Relaxed structures: Ga6AsSb5

In Ga6AsSb5, every Ga atom was replaced by B, Al or In. Each began in the structure of Ga6AsSb5, and the atoms and the lattice relaxed within its symmetry.

B6AsSb5 (Cm), relaxed in PBEsol (VASP):
{"group": "Cm", "cell": {"a": 12.095, "b": 3.649, "c": 10.326, "beta": 115.23}, "sites": [["As", "2a", 0.4992, 0, 0.8735], ["B", "2a", 0.0016, 0, 0.5012], ["B", "2a", 0.1554, 0.5, 0.8356], ["B", "2a", 0.1684, 0.5, 0.3334], ["B", "2a", 0.3354, 0, 0.1645], ["B", "2a", 0.341, 0, 0.6806], ["B", "2a", 0.4984, 0.5, 0.9855], ["Sb", "2a", 0.0007, 0.5, 0.3749], ["Sb", "2a", 0.1657, 0, 0.7131], ["Sb", "2a", 0.1659, 0, 0.2033], ["Sb", "2a", 0.3324, 0.5, 0.0368], ["Sb", "2a", 0.336, 0.5, 0.5478]]}

Al6AsSb5 (Cm), relaxed in PBEsol (VASP):
{"group": "Cm", "cell": {"a": 14.27, "b": 4.306, "c": 12.169, "beta": 115.19}, "sites": [["Al", "2a", 0.0016, 0, 0.5021], ["Al", "2a", 0.1554, 0.5, 0.835], ["Al", "2a", 0.1684, 0.5, 0.3328], ["Al", "2a", 0.3355, 0, 0.1637], ["Al", "2a", 0.341, 0, 0.6802], ["Al", "2a", 0.4985, 0.5, 0.9864], ["As", "2a", 0.4992, 0, 0.8764], ["Sb", "2a", 0.0007, 0.5, 0.3749], ["Sb", "2a", 0.1652, 0, 0.2019], ["Sb", "2a", 0.1668, 0, 0.7136], ["Sb", "2a", 0.3327, 0.5, 0.0352], ["Sb", "2a", 0.3351, 0.5, 0.5478]]}

In6AsSb5 (Cm), relaxed in PBEsol (VASP):
{"group": "Cm", "cell": {"a": 15.118, "b": 4.562, "c": 12.887, "beta": 115.2}, "sites": [["As", "2a", 0.4991, 0, 0.8764], ["In", "2a", 0.0014, 0, 0.5018], ["In", "2a", 0.1563, 0.5, 0.8344], ["In", "2a", 0.1685, 0.5, 0.3329], ["In", "2a", 0.3355, 0, 0.1642], ["In", "2a", 0.3399, 0, 0.6783], ["In", "2a", 0.4986, 0.5, 0.9886], ["Sb", "2a", 0.0009, 0.5, 0.375], ["Sb", "2a", 0.1658, 0, 0.2029], ["Sb", "2a", 0.1668, 0, 0.7128], ["Sb", "2a", 0.3323, 0.5, 0.0359], ["Sb", "2a", 0.335, 0.5, 0.5469]]}

In6AsSb5 (Cm), held on the lattice of Ga6AsSb5, relaxed in PBEsol (VASP):
{"group": "Cm", "cell": {"a": 14.156, "b": 4.277, "c": 12.072, "beta": 115.19}, "sites": [["As", "2a", 0.0773, 0.5, 0.9774], ["In", "2a", 0.0292, 0, 0.1058], ["In", "2a", 0.0836, 0.5, 0.7393], ["In", "2a", 0.1888, 0.5, 0.4518], ["In", "2a", 0.2404, 0, 0.0555], ["In", "2a", 0.3678, 0, 0.7972], ["In", "2a", 0.4225, 0.5, 0.3924], ["Sb", "2a", 0.1443, 0, 0.5979], ["Sb", "2a", 0.2519, 0, 0.3133], ["Sb", "2a", 0.3048, 0.5, 0.9261], ["Sb", "2a", 0.4143, 0.5, 0.6444], ["Sb", "2a", 0.4751, 0, 0.249]]}
